Crystal record: Ir7NiSnGe3 (Cm)

Ir7NiSnGe3 was built from Co7NiGe4 (C2/m; itself made from Co2Ge by substitution) by replacing Co by Ir, then replacing 25% of the Ge by Sn in an ordered pattern.

Method
We optimised the atoms and lattice with plane-wave r2SCAN, keeping the symmetry. We then ran the hybrid HSE06 on the result.

Computing times, on virtual CPUs of a shared AMD EPYC server
Method | k-points | One run
r2SCAN | 8×8×8 | 3.1 min on 2 CPUs
r2SCAN (second run) | 8×8×8 | 2.4 min on 2 CPUs
HSE06 | 8×8×8 | 2.3 min on 16 CPUs
HSEsol | 8×8×8 | 4.5 min on 16 CPUs
One run is the wall time to compute the 12-atom cell from scratch, at fixed geometry with those k-points, plus any analysis of its bands, orbitals and charges, which differs between methods.

The properties listed below are for a state with no moment on Ni. HSE06 tends to make a metal's bands too wide and its moments too large, so a GGA is often nearer to measurement. The density of states is a broadened average over interpolated bands, and can be 20% or more from the value at the Fermi level itself.

Properties
Method | Formation energy (eV/atom) | Volume per atom (Å³) | Density of states within 0.4 eV of E_F (states/eV per atom)
r2SCAN | −0.046 | 14.60 | 0.58
HSE06 | n/a | n/a | 0.39

It has no band gap in r2SCAN, and the states at the Fermi level are mainly Ir d and Ni d. It has none in HSE06 or HSEsol either.

Stability
At 0 K, the machine-learned potential SevenNet-l3i5 finds a vibration that is very soft or unstable. Its r2SCAN energy of mixing from Ir7NiGe4 and Ir7NiSn4 in the C2/m structure is +18 meV/atom.

Structure
{"space_group": "Cm (No. 8)", "abc_angstrom": [12.348, 3.863, 8.584], "angles": [90, 121.15, 90], "sites": [["Ir", "2a", 0.4335, 0, 0.7568], ["Ir", "2a", 0.7481, 0, 0.7041], ["Ir", "2a", 0.9895, 0, 0.0033], ["Ir", "2a", 0.592, 0, 0.285], ["Ir", "2a", 0.9019, 0, 0.2249], ["Ir", "2a", 0.241, 0, 0.2282], ["Ir", "2a", 0.1168, 0, 0.7943], ["Ni", "2a", 0.4914, 0, 0.4976], ["Sn", "2a", 0.8494, 0, 0.4978], ["Ge", "2a", 0.1281, 0, 0.5026], ["Ge", "2a", 0.3521, 0, 0.9952], ["Ge", "2a", 0.6561, 0, 0.0104]]}